Crystal record: Sb2B3N5 (I-4m2)

Sb2B3N5 was derived from Al2B3N5 (I-4m2; itself made from BN by substitution) by replacing Al by Sb.

How was it computed?
r2SCAN: meta-GGA DFT (VASP), gave the structure
PBEsol: plane-wave DFT (VASP), relaxed for itself
MACE-MPA-0: machine-learned potential, relaxed for itself
SCAN+rVV10: meta-GGA DFT (VASP), relaxed for itself

Computing times, on virtual CPUs of a shared Intel Xeon server
Method | k-points | One run
r2SCAN (VASP) | 10×10×10 | 4.2 min on 1 CPU
PBEsol (VASP) | 10×10×10 | 2.3 min on 1 CPU
revTPSS (VASP) | 10×10×10 | 3.9 min on 2 CPUs
SCAN+rVV10 (VASP) | 10×10×10 | 3.8 min on 2 CPUs
HSE06 (VASP) | 6×6×6 | 19 min on 16 CPUs
MACE-MPA-0 | n/a | under 1 s on 1 CPU
One run is the wall time to compute the 10-atom cell from scratch, at fixed geometry with those k-points, plus any analysis of its bands, orbitals and charges, which differs between methods.

A machine-learned potential finds that this structure, once disturbed, distorts and gains at least 416 meV per atom. SCAN+rVV10 is the meta-GGA SCAN with nonlocal correlation for dispersion forces. The density of states is a broadened average over interpolated bands, and can be 20% or more from the value at the Fermi level itself.

What does the calculation predict?
Method | Formation energy (eV/atom) | Volume per atom (Å³) | Density of states at E_F (states/eV per atom) | Highest phonon at Γ (cm⁻¹)
r2SCAN | −0.015 | 9.32 | 0.12 | n/a
PBEsol | −0.109 | 9.27 | 0.14 | 1012
MACE-MPA-0 | −0.060 | 9.70 | n/a | 981
SCAN+rVV10 | −0.075 | 9.28 | 0.13 | n/a

It has no band gap in r2SCAN, and the states at the Fermi level are mainly N p.

What is known of its stability?
At 0 K, PBEsol finds it unstable, with imaginary vibration at the zone centre (down to 113i cm⁻¹).

Where are the atoms?
The crystal is tetragonal, I-4m2 (No. 119), with a = 2.794 Å, c = 23.892 Å. Its sites are B 2a (0, 0, 0), 4e (0, 0, 0.4273); N 4f (0, 1/2, 0.0360), 4f (1/2, 0, 0.1065), 2c (0, 1/2, 1/4); Sb 4e (0, 0, 0.1797).